Relaxed structures: Ca2ZnGa7

One point defect at a time was put into Ca2ZnGa7: Ca vacancy; Ga-on-Ca antisite. The perfect cell has 30 atoms. Its lattice was held, and the atoms relaxed.

A neutral Ca vacancy in Ca2ZnGa7 (P-4m2), 30-atom cell, relaxed in r2SCAN:
29
Lattice="-4.2498 4.2498 0 -8.4996 -4.2498 0 0 0 10.7779" pbc="T T T"
Zn -8.493 -4.241 0.001
Ga -10.606 -2.118 0.029
Ga -6.393 -2.132 0.029
Zn -8.506 -0.008 0.001
Zn -4.25 0 0.011
Ga -6.375 2.125 0.007
Ga -10.624 0 1.467
Ga -6.408 -0.018 1.459
Ga -2.092 0.018 1.459
Ca -4.274 -2.135 2.676
Ca -4.226 2.135 2.676
Ga -10.624 0 3.884
Ga -6.411 -0.025 3.893
Ga -2.089 0.025 3.893
Ga -8.49 -4.233 5.372
Ga -10.603 -2.119 5.368
Ga -6.396 -2.13 5.368
Ga -8.509 -0.017 5.372
Ga -4.25 0 5.375
Ga -6.375 2.125 5.383
Ga -8.5 -2.125 6.885
Ga -8.513 2.117 6.874
Ga -4.236 2.132 6.874
Ca -10.624 0 8.122
Ca -6.379 0.001 8.113
Ca -2.121 -0.001 8.113
Ga -8.5 -2.125 9.326
Ga -4.262 -2.122 9.322
Ga -4.237 2.122 9.322

A neutral Ca vacancy in Ca2ZnGa7 (P-4m2), 30-atom cell, relaxed in PBEsol:
29
Lattice="-4.2237 4.2237 0 -8.4475 -4.2237 0 0 0 10.7465" pbc="T T T"
Ga -10.544 -2.105 0.025
Ga -6.351 -2.119 0.025
Zn -4.224 0 0.016
Ga -6.336 2.112 0.007
Ga -10.559 0 1.462
Ga -6.372 -0.019 1.454
Ga -2.075 0.019 1.454
Ca -4.242 -2.115 2.669
Ca -4.205 2.115 2.669
Ga -10.559 0 3.869
Ga -6.375 -0.026 3.878
Ga -2.072 0.026 3.878
Ga -8.436 -4.212 5.362
Ga -10.542 -2.106 5.356
Ga -6.353 -2.118 5.356
Ga -8.459 -0.012 5.362
Ga -4.224 0 5.357
Ga -6.336 2.112 5.368
Ga -8.447 -2.112 6.87
Ga -4.236 -2.116 6.86
Ga -4.211 2.116 6.86
Ca -10.559 0 8.098
Ca -6.341 0.002 8.089
Ca -2.106 -0.002 8.089
Ga -8.447 -2.112 9.297
Ga -4.236 -2.105 9.294
Ga -4.212 2.105 9.294
Zn -12.663 0.002 10.742
Zn -8.456 -0.002 10.742

A neutral Ga-on-Ca antisite in Ca2ZnGa7 (P-4m2), 30-atom cell, relaxed in r2SCAN:
30
Lattice="-4.2498 4.2498 0 -8.4996 -4.2498 0 0 0 10.7779" pbc="T T T"
Ga -6.367 -2.131 0.006
Zn -8.5 0.003 -0.001
Zn -4.25 0 0.018
Ga -6.375 2.125 0.021
Ga -2.133 2.131 0.006
Zn -4.249 4.247 -0.001
Ga -10.624 0 1.476
Ga -6.391 -0.016 1.466
Ga -2.109 0.016 1.466
Ga -8.5 -2.125 2.457
Ca -4.255 -2.125 2.693
Ca -4.245 2.125 2.693
Ga -10.624 0 3.908
Ga -6.403 -0.026 3.91
Ga -2.097 0.026 3.91
Ga -8.495 -4.234 5.387
Ga -10.612 -2.121 5.387
Ga -6.388 -2.129 5.387
Ga -8.504 -0.015 5.387
Ga -4.25 0 5.388
Ga -6.375 2.125 5.39
Ga -8.5 -2.125 6.889
Ga -8.504 2.117 6.877
Ga -4.246 2.132 6.877
Ca -10.624 0 8.123
Ca -6.376 -0.003 8.119
Ca -2.124 0.003 8.119
Ga -8.5 -2.125 9.331
Ga -4.239 -2.115 9.322
Ga -4.26 2.115 9.322

A neutral Ga-on-Ca antisite in Ca2ZnGa7 (P-4m2), 30-atom cell, relaxed in PBEsol:
30
Lattice="-4.2237 4.2237 0 -8.4475 -4.2237 0 0 0 10.7465" pbc="T T T"
Ga -10.563 -2.106 0.006
Ga -6.332 -2.118 0.006
Zn -4.224 0 0.016
Ga -6.336 2.112 0.019
Ga -10.559 0 1.465
Ga -6.356 -0.019 1.457
Ga -2.091 0.019 1.457
Ga -8.447 -2.112 2.529
Ca -4.226 -2.109 2.678
Ca -4.221 2.109 2.678
Ga -10.559 0 3.884
Ga -6.366 -0.028 3.887
Ga -2.082 0.028 3.887
Ga -8.443 -4.211 5.369
Ga -10.55 -2.107 5.37
Ga -6.345 -2.116 5.37
Ga -8.452 -0.013 5.369
Ga -4.224 0 5.368
Ga -6.336 2.112 5.368
Ga -8.447 -2.112 6.872
Ga -8.45 2.106 6.861
Ga -4.222 2.118 6.861
Ca -10.559 0 8.102
Ca -6.337 -0.003 8.098
Ca -2.111 0.003 8.098
Ga -8.447 -2.112 9.302
Ga -4.215 -2.102 9.293
Ga -4.232 2.102 9.293
Zn -8.449 0.001 10.743
Zn -4.222 4.222 10.743
